Relaxed structures: Rb2ZrClBr5

One point defect at a time was put into Rb2ZrClBr5: Cl vacancy; Cl-on-Br antisite (1-fold site). The perfect cell has 36 atoms. Its lattice was held, and the atoms relaxed.

Rb2ZrClBr5 (I4mm), relaxed in r2SCAN:
{"group": "I4mm", "cell": {"a": 7.601, "c": 10.583}, "sites": [["Br", "2a", 0, 0, 0.4972], ["Br", "8c", 0.2453, 0.2453, 0.2508], ["Cl", "2a", 0, 0, 0.0162], ["Rb", "4b", 0, 0.5, 0.0004], ["Zr", "2a", 0, 0, 0.2483]]}

Rb2ZrClBr5 (I4mm), relaxed in r2SCAN+D3(BJ):
{"group": "I4mm", "cell": {"a": 7.506, "c": 10.444}, "sites": [["Br", "2a", 0, 0, 0.4996], ["Br", "8c", 0.2478, 0.2478, 0.251], ["Cl", "2a", 0, 0, 0.0131], ["Rb", "4b", 0, 0.5, 0.0004], ["Zr", "2a", 0, 0, 0.2481]]}

A neutral Cl vacancy in Rb2ZrClBr5 (I4mm), 36-atom cell, spin-polarized, relaxed in r2SCAN:
{"group": "I4mm", "cell": {"a": 10.749, "c": 21.166}, "sites": [["Br", "2a", 0, 0, 0.251], ["Br", "2a", 0, 0, 0.7573], ["Br", "4b", 0, 0.5, 0.499], ["Br", "8d", 0, 0.2382, 0.6118], ["Br", "8d", 0, 0.2457, 0.1274], ["Br", "8d", 0, 0.2535, 0.378], ["Br", "8d", 0, 0.2539, 0.8749], ["Cl", "2a", 0, 0, 0.0094], ["Cl", "4b", 0, 0.5, 0.2585], ["Rb", "8c", 0.2382, 0.2382, 0.9998], ["Rb", "8c", 0.2431, 0.2431, 0.2519], ["Zr", "2a", 0, 0, 0.1265], ["Zr", "2a", 0, 0, 0.639], ["Zr", "4b", 0, 0.5, 0.3752]]}

A neutral Cl vacancy in Rb2ZrClBr5 (I4mm), 36-atom cell, spin-polarized, relaxed in PBEsol:
{"group": "I4mm", "cell": {"a": 10.595, "c": 20.907}, "sites": [["Br", "2a", 0, 0, 0.2523], ["Br", "2a", 0, 0, 0.7568], ["Br", "4b", 0, 0.5, 0.4999], ["Br", "8d", 0, 0.2379, 0.611], ["Br", "8d", 0, 0.2481, 0.1276], ["Br", "8d", 0, 0.2516, 0.3788], ["Br", "8d", 0, 0.2517, 0.874], ["Cl", "2a", 0, 0, 0.0082], ["Cl", "4b", 0, 0.5, 0.2576], ["Rb", "8c", 0.2349, 0.2349, 0.9987], ["Rb", "8c", 0.2388, 0.2388, 0.2542], ["Zr", "2a", 0, 0, 0.1263], ["Zr", "2a", 0, 0, 0.6383], ["Zr", "4b", 0, 0.5, 0.375]]}

A neutral Cl vacancy in Rb2ZrClBr5 (I4mm), 36-atom cell, spin-polarized, relaxed in r2SCAN+D3(BJ):
{"group": "I4mm", "cell": {"a": 10.615, "c": 20.889}, "sites": [["Br", "2a", 0, 0, 0.252], ["Br", "2a", 0, 0, 0.7588], ["Br", "4b", 0, 0.5, 0.0002], ["Br", "8d", 0, 0.2411, 0.6129], ["Br", "8d", 0, 0.2483, 0.1272], ["Br", "8d", 0, 0.2509, 0.3785], ["Br", "8d", 0, 0.2515, 0.8748], ["Cl", "2a", 0, 0, 0.0077], ["Cl", "4b", 0, 0.5, 0.2568], ["Rb", "8c", 0.2388, 0.2388, 0.9996], ["Rb", "8c", 0.2443, 0.2443, 0.251], ["Zr", "2a", 0, 0, 0.1261], ["Zr", "2a", 0, 0, 0.6394], ["Zr", "4b", 0, 0.5, 0.375]]}

A neutral Cl-on-Br antisite (1-fold site) in Rb2ZrClBr5 (I4mm), 36-atom cell, relaxed in r2SCAN:
{"group": "I4mm", "cell": {"a": 10.749, "c": 21.166}, "sites": [["Br", "2a", 0, 0, 0.2482], ["Br", "4b", 0, 0.5, 0.4981], ["Br", "8d", 0, 0.2453, 0.125], ["Br", "8d", 0, 0.2455, 0.6277], ["Br", "8d", 0, 0.2544, 0.8739], ["Br", "8d", 0, 0.2547, 0.3754], ["Cl", "2a", 0, 0, 0.0076], ["Cl", "2a", 0, 0, 0.5108], ["Cl", "2a", 0, 0, 0.7438], ["Cl", "4b", 0, 0.5, 0.2576], ["Rb", "8c", 0.249, 0.249, 0.5005], ["Rb", "8c", 0.2495, 0.2495, 0.7503], ["Zr", "2a", 0, 0, 0.1237], ["Zr", "2a", 0, 0, 0.6275], ["Zr", "4b", 0, 0.5, 0.3735]]}

A neutral Cl-on-Br antisite (1-fold site) in Rb2ZrClBr5 (I4mm), 36-atom cell, relaxed in PBEsol:
{"group": "I4mm", "cell": {"a": 10.595, "c": 20.907}, "sites": [["Br", "2a", 0, 0, 0.249], ["Br", "4b", 0, 0.5, 0.4989], ["Br", "8d", 0, 0.2471, 0.1251], ["Br", "8d", 0, 0.2473, 0.6275], ["Br", "8d", 0, 0.2526, 0.874], ["Br", "8d", 0, 0.2529, 0.3755], ["Cl", "2a", 0, 0, 0.007], ["Cl", "2a", 0, 0, 0.51], ["Cl", "2a", 0, 0, 0.7444], ["Cl", "4b", 0, 0.5, 0.257], ["Rb", "8c", 0.2491, 0.2491, 0.5005], ["Rb", "8c", 0.2495, 0.2495, 0.7502], ["Zr", "2a", 0, 0, 0.1237], ["Zr", "2a", 0, 0, 0.6274], ["Zr", "4b", 0, 0.5, 0.3736]]}

A neutral Cl-on-Br antisite (1-fold site) in Rb2ZrClBr5 (I4mm), 36-atom cell, relaxed in r2SCAN+D3(BJ):
{"group": "I4mm", "cell": {"a": 10.615, "c": 20.889}, "sites": [["Br", "2a", 0, 0, 0.2495], ["Br", "4b", 0, 0.5, 0.4993], ["Br", "8d", 0, 0.2478, 0.1252], ["Br", "8d", 0, 0.2479, 0.6277], ["Br", "8d", 0, 0.2518, 0.8739], ["Br", "8d", 0, 0.2522, 0.3756], ["Cl", "2a", 0, 0, 0.0062], ["Cl", "2a", 0, 0, 0.5092], ["Cl", "2a", 0, 0, 0.7451], ["Cl", "4b", 0, 0.5, 0.2561], ["Rb", "8c", 0.2492, 0.2492, 0.5005], ["Rb", "8c", 0.2494, 0.2494, 0.7503], ["Zr", "2a", 0, 0, 0.1237], ["Zr", "2a", 0, 0, 0.6274], ["Zr", "4b", 0, 0.5, 0.3735]]}
